Crystal record: Ba2AgIn4Al3 (P-4m2)

The starting structure is a calculated one from the Alexandria database (agm004530687).

Structure relaxed by r2SCAN in our DFT code. Relaxed separately: the hybrid HSE06 (our DFT code), PBEsol (our DFT code) and the machine-learned potential PET-OMat-S.

Computing times, on virtual CPUs of a shared AMD EPYC server
Method | k-points | One run
r2SCAN (our DFT code) | 6×6×3 | 58 s on 1 CPU
r2SCAN (VASP) | 6×6×3 | not given
PBEsol (our DFT code) | 6×6×3 | 32 s on 1 CPU
r2SCAN+rVV10 (VASP) | 6×6×3 | not given
HSE06 (our DFT code) | 6×6×3 | 70 s on 4 CPUs
HSEsol (our DFT code) | 6×6×3 | 71 s on 4 CPUs
PET-OMat-S | n/a | under 1 s on 1 CPU
One run is the wall time to compute the 10-atom cell from scratch, at fixed geometry with those k-points, plus any analysis of its bands, orbitals and charges, which differs between methods.

HSE06 tends to make a metal's bands too wide and its moments too large, so a GGA is often nearer to measurement. The density of states is a broadened average over interpolated bands, and can be 20% or more from the value at the Fermi level itself.

{"space_group": "P-4m2 (No. 115)", "abc_angstrom": [4.769, 4.769, 11.728], "angles": [90, 90, 90], "sites": [["Al", "1b", 0.5, 0.5, 0], ["Al", "2g", 0.5, 0, 0.3653], ["Ag", "1a", 0, 0, 0], ["In", "1c", 0.5, 0.5, 0.5], ["In", "1d", 0, 0, 0.5], ["In", "2g", 0.5, 0, 0.1297], ["Ba", "2g", 0, 0.5, 0.2494]]}

At 0 K, HSE06 finds no imaginary vibration at the zone centre.

Formation energy (eV/atom): r2SCAN gives −0.381, HSE06 gives −0.350, PBEsol gives −0.320, PET-OMat-S gives −0.296
Volume per atom (Å³): r2SCAN gives 26.68, HSE06 gives 26.71, PBEsol gives 25.73, PET-OMat-S gives 27.31
Bulk modulus (GPa): HSE06 gives 46, PET-OMat-S gives 41
Density of states at E_F (states/eV per atom): r2SCAN gives 0.34, HSE06 gives 0.28, PBEsol gives 0.35
Highest phonon at Γ (cm⁻¹): HSE06 gives 278, PET-OMat-S gives 252

It has no band gap in r2SCAN. It has none in HSE06 or HSEsol either. With 8×8×4 k-points in place of 6×6×3, r2SCAN gives a density of states at E_F of 0.31 states/eV per atom.